Relaxed structures: Sc5Ru4Ga

Films of Sc5Ru4Ga were cut with (110) or (101) faces. Each has the bulk's composition, and bare surfaces. Indices refer to the conventional cell of the ordered crystal (P4/mmm). On the cubic axes of the simpler crystal in which Ga and Ru aren't told apart, (110) is of the type {110} and (101) is of the type {510}. The in-plane lattice was held at the bulk's, and all atoms relaxed.

The (110) surface of Sc5Ru4Ga (P4/mmm), 9.1 Å film, relaxed in r2SCAN:
40
Lattice="16.0134 0 0 0 4.5799 0 0 0 19.811" pbc="T T F"
Ga 8.007 0 6.42
Sc 6.253 2.29 6.371
Sc 9.76 2.29 6.371
Ru 1.607 0 6.609
Ru 4.809 0 6.574
Ru 11.205 0 6.574
Ru 14.406 0 6.609
Sc 0 2.29 6.613
Sc 3.168 2.29 6.584
Sc 12.845 2.29 6.584
Sc 6.27 0 8.739
Sc 9.744 0 8.739
Ru 4.853 2.29 8.738
Ga 8.007 2.29 8.684
Ru 11.161 2.29 8.738
Sc 0 0 8.785
Sc 3.178 0 8.786
Sc 12.835 0 8.786
Ru 1.608 2.29 8.774
Ru 14.405 2.29 8.774
Ru 1.608 0 11.037
Ru 14.405 0 11.037
Sc 0 2.29 11.026
Sc 3.178 2.29 11.025
Sc 12.835 2.29 11.025
Ru 4.853 0 11.073
Ga 8.007 0 11.127
Ru 11.161 0 11.073
Sc 6.27 2.29 11.072
Sc 9.744 2.29 11.072
Sc 0 0 13.198
Sc 3.168 0 13.227
Sc 12.845 0 13.227
Ru 1.607 2.29 13.202
Ru 4.809 2.29 13.237
Ru 11.205 2.29 13.237
Ru 14.406 2.29 13.202
Sc 6.253 0 13.44
Sc 9.76 0 13.44
Ga 8.007 2.29 13.391

The (110) surface of Sc5Ru4Ga (P4/mmm), 9.1 Å film, relaxed in PBEsol:
40
Lattice="15.8732 0 0 0 4.5406 0 0 0 19.811" pbc="T T F"
Sc 6.179 2.27 6.376
Sc 9.694 2.27 6.376
Ga 7.937 0 6.472
Ru 4.764 0 6.623
Ru 11.109 0 6.623
Sc 0 2.27 6.619
Sc 3.132 2.27 6.596
Sc 12.742 2.27 6.596
Ru 1.588 0 6.658
Ru 14.285 0 6.658
Ru 4.811 2.27 8.74
Ga 7.937 2.27 8.663
Ru 11.062 2.27 8.74
Sc 0 0 8.796
Sc 3.153 0 8.799
Sc 6.22 0 8.757
Sc 9.653 0 8.757
Sc 12.72 0 8.799
Ru 1.594 2.27 8.776
Ru 14.28 2.27 8.776
Ru 1.594 0 11.036
Ru 14.28 0 11.036
Sc 0 2.27 11.015
Sc 3.153 2.27 11.012
Sc 12.72 2.27 11.012
Ru 4.811 0 11.071
Ga 7.937 0 11.148
Ru 11.062 0 11.071
Sc 6.22 2.27 11.054
Sc 9.653 2.27 11.054
Sc 0 0 13.192
Sc 3.132 0 13.215
Sc 12.742 0 13.215
Ru 1.588 2.27 13.153
Ru 4.764 2.27 13.188
Ru 11.109 2.27 13.188
Ru 14.285 2.27 13.153
Ga 7.937 2.27 13.339
Sc 6.179 0 13.435
Sc 9.694 0 13.435

The (110) surface of Sc5Ru4Ga (P4/mmm), 9.1 Å film, relaxed in r2SCAN+rVV10:
40
Lattice="15.9673 0 0 0 4.5641 0 0 0 19.811" pbc="T T F"
Ga 7.984 0 6.432
Sc 6.237 2.282 6.371
Sc 9.73 2.282 6.371
Ru 1.601 0 6.615
Ru 4.791 0 6.582
Ru 11.176 0 6.582
Ru 14.366 0 6.615
Sc 0 2.282 6.613
Sc 3.158 2.282 6.585
Sc 12.809 2.282 6.585
Sc 6.256 0 8.744
Sc 9.711 0 8.744
Ru 4.839 2.282 8.742
Ga 7.984 2.282 8.689
Ru 11.128 2.282 8.742
Sc 0 0 8.789
Sc 3.171 0 8.789
Sc 12.796 0 8.789
Ru 1.604 2.282 8.778
Ru 14.363 2.282 8.778
Ru 1.604 0 11.033
Ru 14.363 0 11.033
Sc 0 2.282 11.022
Sc 3.171 2.282 11.022
Sc 12.796 2.282 11.022
Ru 4.839 0 11.069
Ga 7.984 0 11.122
Ru 11.128 0 11.069
Sc 6.256 2.282 11.067
Sc 9.711 2.282 11.067
Sc 0 0 13.198
Sc 3.158 0 13.226
Sc 12.809 0 13.226
Ru 1.601 2.282 13.196
Ru 4.791 2.282 13.23
Ru 11.176 2.282 13.23
Ru 14.366 2.282 13.196
Sc 6.237 0 13.44
Sc 9.73 0 13.44
Ga 7.984 2.282 13.379

The (101) surface of Sc5Ru4Ga (P4/mmm), 9.4 Å film, relaxed in r2SCAN:
30
Lattice="16.3376 0 0 0 3.2384 0 0 0 21.8141" pbc="T T F"
Sc 9.387 0 6.587
Ga 6.881 1.619 6.824
Ru 1.418 1.619 6.858
Sc 12.637 0 7.208
Ru 4.412 1.619 7.304
Sc 15.885 0 7.786
Ru 10.685 1.619 8.192
Sc 2.541 0 8.531
Sc 5.564 0 8.906
Ru 13.842 1.619 8.906
Sc 8.88 0 9.585
Ru 0.631 1.619 9.738
Sc 11.944 0 10.219
Ru 3.865 1.619 10.425
Sc 15.054 0 10.907
Ga 6.885 1.619 10.907
Ru 9.904 1.619 11.389
Sc 1.825 0 11.595
Ru 13.138 1.619 12.076
Sc 4.89 0 12.229
Sc 8.206 0 12.908
Ru 16.265 1.619 12.908
Sc 11.229 0 13.283
Ru 3.084 1.619 13.622
Sc 14.222 0 14.028
Ru 9.357 1.619 14.51
Sc 1.132 0 14.606
Ga 6.889 1.619 14.99
Ru 12.351 1.619 14.956
Sc 4.382 0 15.227

The (101) surface of Sc5Ru4Ga (P4/mmm), 9.4 Å film, relaxed in PBEsol:
30
Lattice="16.1947 0 0 0 3.2107 0 0 0 21.8141" pbc="T T F"
Sc 9.324 0 6.613
Ru 1.439 1.605 6.928
Ga 6.821 1.605 6.858
Sc 12.549 0 7.218
Ru 4.361 1.605 7.358
Sc 15.752 0 7.799
Ru 10.611 1.605 8.206
Sc 2.531 0 8.597
Sc 5.531 0 8.933
Ru 13.728 1.605 8.922
Sc 8.784 0 9.568
Ru 0.624 1.605 9.759
Sc 11.84 0 10.201
Ru 3.846 1.605 10.457
Sc 14.922 0 10.907
Ga 6.824 1.605 10.907
Ru 9.803 1.605 11.357
Sc 1.809 0 11.613
Ru 13.025 1.605 12.056
Sc 4.865 0 12.246
Sc 8.118 0 12.881
Ru 16.116 1.605 12.893
Sc 11.118 0 13.217
Ru 3.038 1.605 13.608
Sc 14.092 0 14.015
Ru 9.288 1.605 14.456
Sc 1.1 0 14.597
Ru 12.21 1.605 14.886
Ga 6.828 1.605 14.956
Sc 4.325 0 15.201

The (101) surface of Sc5Ru4Ga (P4/mmm), 9.4 Å film, relaxed in r2SCAN+rVV10:
30
Lattice="16.2902 0 0 0 3.2273 0 0 0 21.8141" pbc="T T F"
Sc 9.363 0 6.582
Ru 1.427 1.614 6.875
Ga 6.868 1.614 6.855
Sc 12.606 0 7.203
Ru 4.392 1.614 7.323
Sc 15.84 0 7.791
Ru 10.659 1.614 8.193
Sc 2.535 0 8.556
Sc 5.549 0 8.922
Ru 13.807 1.614 8.91
Sc 8.844 0 9.57
Ru 0.631 1.614 9.748
Sc 11.908 0 10.207
Ru 3.855 1.614 10.439
Sc 15.01 0 10.907
Ga 6.865 1.614 10.907
Ru 9.874 1.614 11.375
Sc 1.822 0 11.607
Ru 13.099 1.614 12.066
Sc 4.885 0 12.244
Sc 8.181 0 12.892
Ru 16.213 1.614 12.904
Sc 11.194 0 13.258
Ru 3.071 1.614 13.621
Sc 14.179 0 14.023
Ru 9.338 1.614 14.492
Sc 1.123 0 14.611
Ru 12.303 1.614 14.939
Ga 6.862 1.614 14.959
Sc 4.367 0 15.232
